Relaxed structures: MgSc2Au

One point defect at a time was put into MgSc2Au: Sc vacancy; Mg-on-Au antisite. The perfect cell has 32 atoms. Its lattice was held, and the atoms relaxed.

MgSc2Au (P4/mmm), relaxed in r2SCAN+D3(BJ):
{"group": "P4/mmm", "cell": {"a": 4.735, "c": 3.555}, "sites": [["Au", "1c", 0.5, 0.5, 0], ["Mg", "1a", 0, 0, 0], ["Sc", "2e", 0, 0.5, 0.5]]}

A neutral Sc vacancy in MgSc2Au (P4/mmm), 32-atom cell, relaxed in r2SCAN:
{"group": "Immm", "cell": {"a": 9.537, "b": 9.537, "c": 14.319}, "sites": [["Au", "8l", 0, 0.2348, 0.3673], ["Au", "8l", 0, 0.2547, 0.1203], ["Mg", "8m", 0.188, 0.5, 0.3888], ["Mg", "8m", 0.2344, 0, 0.3736], ["Sc", "2a", 0, 0, 0], ["Sc", "2c", 0, 0, 0.5], ["Sc", "2d", 0, 0.5, 0], ["Sc", "4i", 0, 0, 0.2312], ["Sc", "4j", 0, 0.5, 0.2297], ["Sc", "8k", 0.25, 0.25, 0.25], ["Sc", "8n", 0.2486, 0.2546, 0]]}

A neutral Sc vacancy in MgSc2Au (P4/mmm), 32-atom cell, relaxed in PBEsol:
{"group": "Immm", "cell": {"a": 9.447, "b": 9.447, "c": 14.232}, "sites": [["Au", "8l", 0, 0.245, 0.3796], ["Au", "8l", 0, 0.265, 0.1327], ["Mg", "8m", 0.1904, 0, 0.1111], ["Mg", "8m", 0.2353, 0.5, 0.1266], ["Sc", "2b", 0, 0.5, 0.5], ["Sc", "2c", 0, 0, 0.5], ["Sc", "2d", 0, 0.5, 0], ["Sc", "4i", 0, 0, 0.269], ["Sc", "4j", 0, 0.5, 0.2685], ["Sc", "8k", 0.25, 0.25, 0.25], ["Sc", "8n", 0.2498, 0.2548, 0]]}

A neutral Sc vacancy in MgSc2Au (P4/mmm), 32-atom cell, relaxed in r2SCAN+D3(BJ):
{"group": "Immm", "cell": {"a": 9.469, "b": 9.469, "c": 14.22}, "sites": [["Au", "8l", 0, 0.2454, 0.3796], ["Au", "8l", 0, 0.2636, 0.132], ["Mg", "8m", 0.1892, 0, 0.1111], ["Mg", "8m", 0.2352, 0.5, 0.1263], ["Sc", "2b", 0, 0.5, 0.5], ["Sc", "2c", 0, 0, 0.5], ["Sc", "2d", 0, 0.5, 0], ["Sc", "4i", 0, 0, 0.2692], ["Sc", "4j", 0, 0.5, 0.2685], ["Sc", "8k", 0.25, 0.25, 0.25], ["Sc", "8n", 0.2495, 0.2457, 0.5]]}

A neutral Mg-on-Au antisite in MgSc2Au (P4/mmm), 32-atom cell, relaxed in r2SCAN:
{"group": "I4/mmm", "cell": {"a": 9.537, "c": 14.319}, "sites": [["Au", "2b", 0, 0, 0.5], ["Au", "4c", 0, 0.5, 0], ["Au", "4d", 0, 0.5, 0.25], ["Au", "4e", 0, 0, 0.2411], ["Mg", "2a", 0, 0, 0], ["Mg", "8f", 0.25, 0.25, 0.25], ["Mg", "8h", 0.2463, 0.2463, 0], ["Sc", "16n", 0, 0.2457, 0.3758], ["Sc", "16n", 0, 0.2593, 0.1281]]}

A neutral Mg-on-Au antisite in MgSc2Au (P4/mmm), 32-atom cell, relaxed in PBEsol:
{"group": "I4/mmm", "cell": {"a": 9.447, "c": 14.232}, "sites": [["Au", "2a", 0, 0, 0], ["Au", "4c", 0, 0.5, 0], ["Au", "4d", 0, 0.5, 0.25], ["Au", "4e", 0, 0, 0.2587], ["Mg", "2b", 0, 0, 0.5], ["Mg", "8f", 0.25, 0.25, 0.25], ["Mg", "8h", 0.2469, 0.2469, 0.5], ["Sc", "16n", 0, 0.2459, 0.1245], ["Sc", "16n", 0, 0.259, 0.3722]]}

A neutral Mg-on-Au antisite in MgSc2Au (P4/mmm), 32-atom cell, relaxed in r2SCAN+D3(BJ):
{"group": "I4/mmm", "cell": {"a": 9.469, "c": 14.22}, "sites": [["Au", "2a", 0, 0, 0], ["Au", "4c", 0, 0.5, 0], ["Au", "4d", 0, 0.5, 0.25], ["Au", "4e", 0, 0, 0.2586], ["Mg", "2b", 0, 0, 0.5], ["Mg", "8f", 0.25, 0.25, 0.25], ["Mg", "8h", 0.2468, 0.2468, 0.5], ["Sc", "16n", 0, 0.246, 0.1245], ["Sc", "16n", 0, 0.2584, 0.3723]]}
